Orthorhombic Nd2Co3Ga9 from first principles

The starting structure is Materials Project mp-1193443.

VASP relaxed the atoms and the lattice in PBE, with PBE PAW potentials (Co, Ga_d, Nd_3), a 520 eV cutoff, Gaussian smearing of 0.1 eV and 4×4×3 k-points along the computed cell's own vectors. The spins are collinear and spin–orbit coupling is left out, so no moment has an orbital part. An atom's moment is the part within a sphere round it, so the atoms' moments needn't add up to the cell's.

Computing times, on virtual CPUs of a shared server
Method | k-points | Work | Runs | Total CPU time
PBE (VASP) | 4×4×3 | 1 cell of 28 atoms, relaxed | 4 | 6.2 h
A total includes any relaxation, mostly from another method's geometry, and further runs for band edges, spin states, other properties or references, whose cells and meshes can differ.

The 4f electrons of Nd are frozen in the core, as in Nd³⁺, so no computed moment includes theirs. By Hund's rules the free ion has 3.27 μB, from spin and orbit together, and a crystal's field can lower that. The PBE formation energy is against the pure elements, each relaxed by the same method, and has no fitted corrections. In a test on known compounds, such values lay typically 0.05 eV per atom from measured enthalpies, and over 0.18 in one case of ten. It doesn't show whether the crystal is stable against other compounds.

Property | Method and value
Net spin moment of the 28-atom cell, without the 4f electrons of Nd | PBE gives 0.00 μB
Formation energy | PBE gives −0.464 eV/atom
Volume | PBE gives 16.50 Å³ per atom

In PBE the state given has no atom with a moment of 0.1 μB or more, and no gap or one of under 0.1 eV. Its spins started with sizes of 2.5 μB on Co. The crystal was first relaxed from a start with parallel spins, and two other patterns of signs were then tried at that geometry. Both ended with much the same moments as the first. An order that wasn't tried may lie lower. The relaxation kept the symmetry of the atoms and their starting spins. Any distortions of under 0.02 Å were then averaged out.

The crystal is orthorhombic (Cmcm). Its 28-atom cell in extended XYZ format, in Å:
28
Lattice="6.435 -3.7418 0 6.435 3.7418 0 0 0 9.5946" pbc="T T T"
Co 0 0 0
Co 0 0 4.797
Co 4.246 0 0
Co 4.246 0 4.797
Co 8.624 0 0
Co 8.624 0 4.797
Ga 8.569 -2.482 8.925
Ga 8.569 2.482 0.669
Ga 8.569 -2.482 5.467
Ga 8.569 2.482 4.128
Ga 4.301 2.482 0.669
Ga 4.301 -2.482 8.925
Ga 4.301 2.482 4.128
Ga 4.301 -2.482 5.467
Ga 6.435 1.234 9.082
Ga 6.435 -1.234 0.513
Ga 6.435 1.234 5.31
Ga 6.435 -1.234 4.284
Ga 6.435 -2.809 7.196
Ga 6.435 2.809 2.399
Ga 5.082 0.434 2.399
Ga 5.082 -0.434 7.196
Ga 7.788 -0.434 7.196
Ga 7.788 0.434 2.399
Nd 8.551 -2.491 2.399
Nd 8.551 2.491 7.196
Nd 4.319 2.491 7.196
Nd 4.319 -2.491 2.399

Spin moments in μB, without the 4f electrons of Nd, in the same order of atoms:
PBE: 0.00 0.00 0.00 0.00 0.00 0.00 0.00 0.00 0.00 0.00 0.00 0.00 0.00 0.00 0.00 0.00 0.00 0.00 0.00 0.00 0.00 0.00 0.00 0.00 0.00 0.00 0.00 0.00